Crystal record: Sr2GaSbO6 (P4/mbm)

Sr2GaSbO6 was built from Sr2GaSbO6 (I4/m) by rearranging the Ga and Sb atoms into a pattern of space group P4/mbm.

We optimised the atoms and lattice with plane-wave PBEsol in VASP, keeping the symmetry. We then ran the hybrid HSE06@PBE (GPAW) on the result.

Computing times, on virtual CPUs of a shared server
Method | k-points | One run
PBEsol (VASP) | 4×4×3 | not given
mBJ (VASP) | 4×4×3 | not given
HSE06@PBE (GPAW) | 2×2×2 | 5 min on 4 CPUs
One run is the wall time to compute the 20-atom cell from scratch, at fixed geometry with those k-points, plus any analysis of its bands, orbitals and charges, which differs between methods.

The crystal is tetragonal (P4/mbm). Its primitive cell in fractional coordinates:
a, b, c = 5.493, 5.493, 8.14 Å; α, β, γ = 90°, 90°, 90°
O 0.8152 0.6824 0.5
O 0.2564 0.2413 0
O 0.6824 0.1824 0.5
O 0.2413 0.7413 0
O 0.7564 0.2564 0
O 0.3152 0.8152 0.5
O 0.7413 0.7564 0
O 0.1824 0.3152 0.5
O 0.9988 0.9988 0.7407
O 0.4988 0.4988 0.2593
O 0.9988 0.9988 0.2593
O 0.4988 0.4988 0.7407
Ga 0.9988 0.9988 0
Ga 0.4988 0.4988 0
Sb 0.4988 0.4988 0.5
Sb 0.9988 0.9988 0.5
Sr 0.9988 0.4988 0.2177
Sr 0.4988 0.9988 0.7823
Sr 0.4988 0.9988 0.2177
Sr 0.9988 0.4988 0.7823

Method | Band gap (eV) | Formation energy (eV/atom) | Volume per atom (Å³) | Harmonic-mean electron mass (m_e)
PBEsol | 0.82 | −2.332 | 12.28 | 0.271
HSE06@PBE | 2.38 | n/a | n/a | n/a

In PBEsol the gap is nearly direct in this ordered cell; the valence edge is mainly O p; the conduction edge is mainly Sb s, O p and Ga s.

A sample of this composition has been made, with a cell that fits I4/m (Jin et al., 2022).

At 0 K, the machine-learned potential MACE-MPA-0 finds it unstable, with imaginary vibration at the zone centre (down to 50i cm⁻¹). In PBEsol another ordering, of space group I4/m, lies 18 meV/atom lower.